Relaxed structures: SnS2

In SnS2, one Sn atom in 8 was replaced by Be, Ca or Rh. All runs used one cell of 24 atoms, in which the atoms and the lattice relaxed.

SnS2 (I41/amd), relaxed in SOGGA11 (VASP):
{"group": "I4_1/amd", "origin": 2, "cell": {"a": 7.578, "c": 10.71}, "sites": [["S", "16h", 0, 0.0136, 0.7567], ["Sn", "8c", 0, 0, 0]]}

SnS2 (I41/amd), relaxed in vdW-DF-C09 (SIESTA):
{"group": "I4_1/amd", "origin": 2, "cell": {"a": 7.359, "c": 10.39}, "sites": [["S", "16h", 0, 0.0003, 0.2504], ["Sn", "8c", 0, 0, 0]]}

Be substituting for Sn in SnS2 (I41/amd), 1 in 8, relaxed in SOGGA11 (VASP):
24
Lattice="-0.0272 5.5318 5.5318 0 5.2909 -5.2909 -10.6349 0.0368 0.0368" pbc="T T T"
Sn -6.604 4.093 -3.873
S -9.169 3.976 -3.817
S -3.924 6.773 -1.39
S -9.169 1.475 -1.316
S -6.604 4.019 -1.274
Sn -1.183 6.776 -1.298
Sn -6.604 1.42 -1.2
Sn -9.21 4.129 -1.163
S -1.131 4.124 -1.169
S -9.178 6.745 -1.035
S -3.275 0.668 0.666
S -1.192 6.614 1.321
S -6.475 1.368 1.366
S -3.939 9.583 1.388
S -3.924 3.903 1.48
Sn -1.183 3.995 1.484
S -9.178 4.257 1.453
Sn -9.222 6.853 1.561
S -6.555 7.034 1.742
Be -4.482 1.903 1.902
Sn -3.93 3.973 3.971
S -1.42 4.164 4.162
S -6.494 4.343 4.342
S -3.939 6.681 4.29

Ca substituting for Sn in SnS2 (I41/amd), 1 in 8, relaxed in SOGGA11 (VASP):
{"group": "P2/m", "cell": {"a": 7.779, "b": 7.522, "c": 11.081, "beta": 95.23}, "sites": [["Ca", "1a", 0, 0, 0], ["S", "2m", 0.0572, 0, 0.7445], ["S", "2m", 0.4873, 0, 0.2378], ["S", "2n", 0.0424, 0.5, 0.733], ["S", "2n", 0.4878, 0.5, 0.2649], ["S", "4o", 0.2522, 0.2645, 0.5049], ["S", "4o", 0.2755, 0.2474, 0.9699], ["Sn", "1d", 0.5, 0, 0], ["Sn", "1f", 0, 0.5, 0.5], ["Sn", "1h", 0.5, 0.5, 0.5], ["Sn", "4o", 0.2802, 0.2505, 0.7398]]}

Rh substituting for Sn in SnS2 (I41/amd), 1 in 8, spin-polarized, relaxed in PBEsol (VASP):
{"group": "P2/m", "cell": {"a": 7.188, "b": 7.35, "c": 10.291, "beta": 90.86}, "sites": [["Rh", "1d", 0.5, 0, 0], ["S", "2m", 0.001, 0, 0.2544], ["S", "2m", 0.4992, 0, 0.2275], ["S", "2n", 0.003, 0.5, 0.7502], ["S", "2n", 0.4946, 0.5, 0.2505], ["S", "4o", 0.2504, 0.2517, 0.5021], ["S", "4o", 0.2679, 0.228, 0.9991], ["Sn", "1a", 0, 0, 0], ["Sn", "1f", 0, 0.5, 0.5], ["Sn", "1h", 0.5, 0.5, 0.5], ["Sn", "4o", 0.2527, 0.2504, 0.7521]]}

Rh substituting for Sn in SnS2 (I41/amd), 1 in 8, spin-polarized, relaxed in SOGGA11 (VASP) (doubtful):
{"group": "P2/m", "cell": {"a": 7.471, "b": 7.586, "c": 10.626, "beta": 91.23}, "sites": [["Rh", "1d", 0.5, 0, 0], ["S", "2m", 0.0162, 0, 0.7537], ["S", "2m", 0.492, 0, 0.7763], ["S", "2n", 0.0178, 0.5, 0.7462], ["S", "2n", 0.4971, 0.5, 0.7445], ["S", "4o", 0.2504, 0.2624, 0.5069], ["S", "4o", 0.2698, 0.2181, 0.9947], ["Sn", "1a", 0, 0, 0], ["Sn", "1f", 0, 0.5, 0.5], ["Sn", "1h", 0.5, 0.5, 0.5], ["Sn", "4o", 0.2574, 0.2511, 0.7521]]}

Rh substituting for Sn in SnS2 (I41/amd), 1 in 8, spin-polarized, relaxed in vdW-DF-C09 (SIESTA):
{"group": "P2/m", "cell": {"a": 7.202, "b": 7.39, "c": 10.323, "beta": 90.75}, "sites": [["Rh", "1d", 0.5, 0, 0], ["S", "2m", 0.005, 0, 0.2562], ["S", "2m", 0.4947, 0, 0.2295], ["S", "2n", 0.0012, 0.5, 0.2475], ["S", "2n", 0.4902, 0.5, 0.2485], ["S", "4o", 0.2507, 0.2477, 0.5003], ["S", "4o", 0.268, 0.2321, 0.0015], ["Sn", "1a", 0, 0, 0], ["Sn", "1f", 0, 0.5, 0.5], ["Sn", "1h", 0.5, 0.5, 0.5], ["Sn", "4o", 0.253, 0.2505, 0.7528]]}
